Tetragonal RuAgCu2 from first principles

This crystal was modelled from NiAgCu2 (P4/mmm; itself made from Cu by substitution) by replacing Ni by Ru.

How was it computed?
The DFT code relaxed the cell in PBEsol, with the DFT code's soft PAW datasets, plane waves to 420 eV, Gaussian smearing of 0.1 eV. A copy was also relaxed with the machine-learned potential MACE-MPA-0.

Computing times, on virtual CPUs of a shared Intel Xeon (Granite Rapids) server
Method | k-points | One run
PBEsol | 10×10×11 | 48 s on 1 CPU
r2SCAN | 10×10×11 | 49 s on 1 CPU
MACE-MPA-0 | n/a | under 1 s on 1 CPU
One run is the wall time to compute the 4-atom cell from scratch, at fixed geometry with those k-points, plus any analysis of its bands, orbitals and charges, which differs between methods.

The cell's proportions changed by 66% as it relaxed. A machine-learned potential finds that this structure, once disturbed, distorts and gains at least 31 meV per atom. The plasma energy is the unscreened one, from the bands' slopes on the Fermi surface, which was sampled on a fine grid of its own, and not on the k-mesh. It is not the plasmon's energy, which is shifted by transitions between bands. Among metals that have been measured, Drude fits to optical data mostly come within 10% of such values for simple and noble metals. They are up to about 40% lower for transition metals and their compounds, and lower still for strongly correlated ones. The mean over directions is a root mean square. The product ρλ of resistivity and mean free path follows from the Fermi surface alone, which was sampled on a fine grid of its own, and not on the k-mesh. It assumes one mean free path λ for all electrons, and gives neither ρ nor λ by itself. The smaller it is, the less resistivity a thin film's or wire's surfaces add. As a guide to real films it is rough: among metals that have been measured, fits to resistivity against thickness match it for some, and are larger for most, at times tenfold. The mean over directions is a harmonic one, and can be far from the value in any one direction: here the values in the basal plane and along c differ by a factor of up to 2.3.

What does the calculation predict?
Property | PBEsol | MACE-MPA-0
Formation energy (eV/atom) | 0.326 | 0.315
Volume per atom (Å³) | 13.24 | 13.97
Drude plasma energy (mean over directions), in eV | 5.53 | n/a
Resistivity times mean free path, ρλ (mean over directions), in 10⁻¹⁶ Ω m² | 9.80 | n/a

It has no band gap in PBEsol, and the states at the Fermi level are mainly Ru d.

What is known of its stability?
At 0 K, PBEsol finds it unstable against strain. In PBEsol it is unstable against its elements.

Where are the atoms?
data_RuAgCu2
_symmetry_space_group_name_H-M 'P4/mmm'
_symmetry_Int_Tables_number 123
_cell_length_a 4.497
_cell_length_b 4.497
_cell_length_c 2.62
_cell_angle_alpha 90
_cell_angle_beta 90
_cell_angle_gamma 90
loop_
_atom_site_label
_atom_site_fract_x
_atom_site_fract_y
_atom_site_fract_z
Ru1 0 0 0
Cu1 0 0.5 0.5
Ag1 0.5 0.5 0